Relaxed structures: Sr3V2Se7

Hydrostatic pressure was applied to Sr3V2Se7. The atoms and the lattice relaxed at each pressure.

Sr3V2Se7 (I4/mmm), spin-polarized, unstable to distortion according to a learned potential, relaxed in PBEsol (VASP):
{"group": "I4/mmm", "cell": {"a": 4.716, "c": 26.401}, "sites": [["Se", "2b", 0, 0, 0.5], ["Se", "4e", 0, 0, 0.2982], ["Se", "8g", 0, 0.5, 0.0961], ["Sr", "2a", 0, 0, 0], ["Sr", "4e", 0, 0, 0.183], ["V", "4e", 0, 0, 0.3918]]}

Sr3V2Se7 (I4/mmm), at 1.5 GPa, spin-polarized, relaxed in PBEsol (VASP):
{"group": "I4/mmm", "cell": {"a": 4.686, "c": 26.07}, "sites": [["Se", "2b", 0, 0, 0.5], ["Se", "4e", 0, 0, 0.2975], ["Se", "8g", 0, 0.5, 0.0954], ["Sr", "2a", 0, 0, 0], ["Sr", "4e", 0, 0, 0.1822], ["V", "4e", 0, 0, 0.3913]]}

Sr3V2Se7 (I4/mmm), at 3 GPa, spin-polarized, relaxed in PBEsol (VASP):
{"group": "I4/mmm", "cell": {"a": 4.659, "c": 25.781}, "sites": [["Se", "2b", 0, 0, 0.5], ["Se", "4e", 0, 0, 0.2967], ["Se", "8g", 0, 0.5, 0.0948], ["Sr", "2a", 0, 0, 0], ["Sr", "4e", 0, 0, 0.1814], ["V", "4e", 0, 0, 0.3907]]}

Sr3V2Se7 (I4/mmm), at 4.5 GPa, spin-polarized, relaxed in PBEsol (VASP):
{"group": "I4/mmm", "cell": {"a": 4.632, "c": 25.529}, "sites": [["Se", "2b", 0, 0, 0.5], ["Se", "4e", 0, 0, 0.296], ["Se", "8g", 0, 0.5, 0.0942], ["Sr", "2a", 0, 0, 0], ["Sr", "4e", 0, 0, 0.1805], ["V", "4e", 0, 0, 0.39]]}
